Relaxed structures: PtNi3Ge2Si2

A uniaxial stress strained PtNi3Ge2Si2 along [001]. Positive strain is tensile. Indices refer to the conventional cell of the ordered crystal (Pm). The atoms and the rest of the lattice relaxed, so that the only stress is the imposed one.

PtNi3Ge2Si2 (Pm), relaxed in PBE (GPAW):
{"group": "Pm", "cell": {"a": 5.363, "b": 3.483, "c": 5.922, "beta": 90.16}, "sites": [["Ge", "1a", 0.698, 0, 0.0723], ["Ge", "1b", 0.3039, 0.5, 0.9036], ["Ni", "1a", 0.0031, 0, 0.7926], ["Ni", "1a", 0.5078, 0, 0.689], ["Ni", "1b", 0.999, 0.5, 0.2025], ["Pt", "1b", 0.4919, 0.5, 0.3224], ["Si", "1a", 0.173, 0, 0.4274], ["Si", "1b", 0.8232, 0.5, 0.5901]]}

PtNi3Ge2Si2 (Pm), -1.5% uniaxial strain along [001], relaxed in PBE (GPAW):
{"group": "Pm", "cell": {"a": 5.375, "b": 3.508, "c": 5.833, "beta": 90.26}, "sites": [["Ge", "1a", 0.6968, 0, 0.0748], ["Ge", "1b", 0.305, 0.5, 0.9009], ["Ni", "1a", 0.0037, 0, 0.7947], ["Ni", "1a", 0.5082, 0, 0.6887], ["Ni", "1b", 0.9984, 0.5, 0.2003], ["Pt", "1b", 0.491, 0.5, 0.3235], ["Si", "1a", 0.1721, 0, 0.425], ["Si", "1b", 0.8247, 0.5, 0.5922]]}

PtNi3Ge2Si2 (Pm), -3% uniaxial strain along [001], relaxed in PBE (GPAW):
{"group": "Pm", "cell": {"a": 5.382, "b": 3.54, "c": 5.744, "beta": 90.36}, "sites": [["Ge", "1a", 0.6961, 0, 0.0777], ["Ge", "1b", 0.3057, 0.5, 0.8977], ["Ni", "1a", 0.0045, 0, 0.7965], ["Ni", "1a", 0.5085, 0, 0.6886], ["Ni", "1b", 0.9976, 0.5, 0.1982], ["Pt", "1b", 0.4901, 0.5, 0.3245], ["Si", "1a", 0.1713, 0, 0.4221], ["Si", "1b", 0.8262, 0.5, 0.5946]]}

PtNi3Ge2Si2 (Pm), -4.5% uniaxial strain along [001], relaxed in PBE (GPAW):
{"group": "Pm", "cell": {"a": 5.39, "b": 3.571, "c": 5.655, "beta": 90.45}, "sites": [["Ge", "1a", 0.6956, 0, 0.0809], ["Ge", "1b", 0.3063, 0.5, 0.8944], ["Ni", "1a", 0.0051, 0, 0.7982], ["Ni", "1a", 0.5087, 0, 0.6886], ["Ni", "1b", 0.9969, 0.5, 0.1963], ["Pt", "1b", 0.4892, 0.5, 0.3255], ["Si", "1a", 0.1704, 0, 0.419], ["Si", "1b", 0.8279, 0.5, 0.597]]}

PtNi3Ge2Si2 (Pm), -4.5% uniaxial strain along [001], other dimensions held, relaxed in PBE (GPAW):
{"group": "Pm", "cell": {"a": 5.363, "b": 3.483, "c": 5.655, "beta": 90.15}, "sites": [["Ge", "1a", 0.6946, 0, 0.077], ["Ge", "1b", 0.3078, 0.5, 0.8975], ["Ni", "1a", 0.0066, 0, 0.8001], ["Ni", "1a", 0.5103, 0, 0.6879], ["Ni", "1b", 0.9962, 0.5, 0.1948], ["Pt", "1b", 0.4884, 0.5, 0.326], ["Si", "1a", 0.1683, 0, 0.4219], ["Si", "1b", 0.8279, 0.5, 0.5947]]}
